Computed properties of KAlSb (C2/m)

This crystal was modelled from KInSb (C2/m) by replacing In by Al.

How was it computed?
HSE06: hybrid DFT (our DFT code), gave the structure
r2SCAN: meta-GGA DFT (our DFT code), relaxed for itself
PET-OMAD-S: machine-learned potential, relaxed for itself
TPSS: meta-GGA DFT (VASP), at the HSE06 geometry

Computing times, on virtual CPUs of a shared AMD EPYC server
Method | k-points | One run
HSE06 (our DFT code) | 6×6×3 | 58 s on 2 CPUs
HSE06 (VASP) | 4×4×2 | not given
r2SCAN (our DFT code) | 6×6×3 | 41 s on 1 CPU
TPSS (VASP) | 6×6×3 | not given
sX-LDA (VASP) | 3×3×2 | not given
PET-OMAD-S | n/a | under 1 s on 1 CPU
One run is the wall time to compute the 6-atom cell from scratch, at fixed geometry with those k-points, plus any analysis of its bands, orbitals and charges, which differs between methods. Semilocal runs correct the energies, forces and stresses of HSE06 (VASP) for a coarse k-mesh, and a single run's time leaves them out.

Spin-orbit coupling is left out of the properties listed below, though the crystal holds Sb.

Where are the atoms?
The crystal is monoclinic (C2/m). Its primitive cell in extended XYZ format, in Å:
6
Lattice="5.5475 -2.2259 0.043 5.5475 2.2259 0.043 -1.3582 0 8.0192" pbc="T T T"
K 0.913 0 2.665
K 8.824 0 5.44
Al 4.222 0 0.346
Al 5.515 0 7.76
Sb 0.899 0 6.383
Sb 8.838 0 1.722

K has 3 Sb at 3.33 to 3.40 Å.

What does the calculation predict?
Property | HSE06 | r2SCAN | PET-OMAD-S | TPSS
Band gap (eV) | 0.90 | 0.67 | n/a | 0.56
Formation energy (eV/atom) | −0.391 | −0.425 | −0.297 | n/a
Volume per atom (Å³) | 33.05 | 33.00 | 32.14 | n/a
Bulk modulus (GPa) | n/a | n/a | 24 | n/a
Harmonic-mean electron mass (m_e) | 0.323 | 0.340 | n/a | n/a
Harmonic-mean hole mass (m_e) | 0.45 | 0.46 | n/a | n/a

In HSE06 the gap is indirect.

What is known of its stability?
At 0 K, PET-OMAD-S finds no imaginary vibration in a supercell of 48 atoms.